Orthorhombic Sr2Pd2SiGe5 from first principles

This crystal was derived from SrPdSi3 (I4mm) by replacing 83.3% of the Si by Ge in an ordered pattern.

Method
The geometry is from r2SCAN (VASP, 500 eV cutoff) under symmetry constraints. Values from PBEsol (Quantum ESPRESSO) and the machine-learned potential PET-MAD-S 1.6 follow a separate relaxation.

Computing times, on virtual CPUs of a shared Intel Xeon server
Method | k-points | One run
r2SCAN (VASP) | 6×6×6 | not given
r2SCAN (GPAW) | 6×6×6 | 2.8 min on 8 CPUs
PBEsol (Quantum ESPRESSO) | 6×6×6 | not given
TPSS (VASP) | 6×6×6 | not given
MS-PBEl (VASP) | 6×6×6 | not given
PET-MAD-S 1.6 | n/a | under 1 s on 1 CPU
One run is the wall time to compute the 10-atom cell from scratch, at fixed geometry with those k-points, plus any analysis of its bands, orbitals and charges, which differs between methods.

The density of states is a broadened average over interpolated bands, and can be 20% or more from the value at the Fermi level itself.

Structure
Orthorhombic, Amm2 (No. 38), with a = 6.303 Å, b = 6.301 Å, c = 10.198 Å
Si 2a (0, 0, 0.3995)
Ge 2b (1/2, 0, 0.8993), 8f (0.243, 0.245, 0.2553)
Sr 2a (0, 0, 0.9992), 2b (1/2, 0, 0.5027)
Pd 2b (1/2, 0, 0.1442), 2a (0, 0, 0.6361)

Stability
At 0 K, PET-MAD-S 1.6 finds no imaginary vibration in a supercell of 80 atoms.

Properties
Property | Method and value
Formation energy (eV/atom) | r2SCAN gives −0.560, PBEsol gives −0.607, PET-MAD-S 1.6 gives −0.561
Volume per atom (Å³) | r2SCAN gives 20.25, PBEsol gives 19.82, PET-MAD-S 1.6 gives 20.29
Bulk modulus (GPa) | PET-MAD-S 1.6 gives 75
Density of states within 0.4 eV of E_F (states/eV per atom) | r2SCAN gives 0.33, PBEsol gives 0.34

It has no band gap in r2SCAN, and the states at the Fermi level are mainly Ge p and Pd d.